Relaxed structures: RuSF

In RuSF, every S atom was replaced by O, Se or Te. Each began in the structure of RuSF, and the atoms and the lattice relaxed within its symmetry.

RuOF (P3m1), spin-polarized, relaxed in r2SCAN+rVV10:
{"group": "P3m1", "cell": {"a": 3.153, "c": 4.068}, "sites": [["F", "1a", 0, 0, 0.751], ["O", "1c", "2/3", "1/3", 0.2058], ["Ru", "1b", "1/3", "2/3", 0.0234]]}

RuOF (P3m1), spin-polarized, relaxed in rVV10:
{"group": "P3m1", "cell": {"a": 3.203, "c": 4.142}, "sites": [["F", "1a", 0, 0, 0.7496], ["O", "1c", "2/3", "1/3", 0.2063], ["Ru", "1b", "1/3", "2/3", 0.0241]]}

RuSeF (P3m1), spin-polarized, relaxed in rVV10:
{"group": "P3m1", "cell": {"a": 3.331, "c": 5.238}, "sites": [["F", "1a", 0, 0, 0.7284], ["Ru", "1b", "1/3", "2/3", 0.986], ["Se", "1c", "2/3", "1/3", 0.2657]]}

RuTeF (P3m1), spin-polarized, unstable to distortion according to a learned potential, relaxed in rVV10:
{"group": "P3m1", "cell": {"a": 3.536, "c": 5.293}, "sites": [["F", "1a", 0, 0, 0.7302], ["Ru", "1b", "1/3", "2/3", 0.974], ["Te", "1c", "2/3", "1/3", 0.2759]]}

RuSeF (P3m1), held on the lattice of RuSF, spin-polarized, relaxed in r2SCAN+rVV10:
{"group": "P3m1", "cell": {"a": 3.391, "c": 4.573}, "sites": [["F", "1a", 0, 0, 0.729], ["Ru", "1b", "1/3", "2/3", 0.9819], ["Se", "1c", "2/3", "1/3", 0.2691]]}

RuSeF (P3m1), held on the lattice of RuSF, spin-polarized, relaxed in rVV10:
{"group": "P3m1", "cell": {"a": 3.444, "c": 4.614}, "sites": [["F", "1a", 0, 0, 0.7227], ["Ru", "1b", "1/3", "2/3", 0.9828], ["Se", "1c", "2/3", "1/3", 0.2746]]}
